Relaxed structures: SrPbTiSnO6

The Ti and Sn atoms of SrPbTiSnO6 were arranged in different patterns on the sites that they share. All patterns used one cell of 20 atoms with 4 of these sites, and the atoms and the lattice relaxed.

SrPbTiSnO6 (I-4m2), relaxed in PBE (VASP):
{"group": "I-4m2", "cell": {"a": 5.71, "c": 8.074}, "sites": [["O", "4e", 0, 0, 0.2561], ["O", "8g", 0.2439, 0.2439, 0.5], ["Pb", "2c", 0, 0.5, 0.25], ["Sn", "2a", 0, 0, 0], ["Sr", "2d", 0, 0.5, 0.75], ["Ti", "2b", 0, 0, 0.5]]}
